Relaxed structures: CoFe

Hydrostatic pressure was applied to CoFe. The atoms and the lattice relaxed at each pressure.

CoFe (Pm-3m), at 3 GPa, spin-polarized, relaxed in PBEsol (GPAW):
{"group": "Pm-3m", "cell": {"a": 2.797}, "sites": [["Co", "1b", 0.5, 0.5, 0.5], ["Fe", "1a", 0, 0, 0]]}

CoFe (Pm-3m), at 6 GPa, spin-polarized, relaxed in PBEsol (GPAW):
{"group": "Pm-3m", "cell": {"a": 2.785}, "sites": [["Co", "1b", 0.5, 0.5, 0.5], ["Fe", "1a", 0, 0, 0]]}

CoFe (Pm-3m), at 12 GPa, spin-polarized, relaxed in PBEsol (GPAW):
{"group": "Pm-3m", "cell": {"a": 2.764}, "sites": [["Co", "1b", 0.5, 0.5, 0.5], ["Fe", "1a", 0, 0, 0]]}
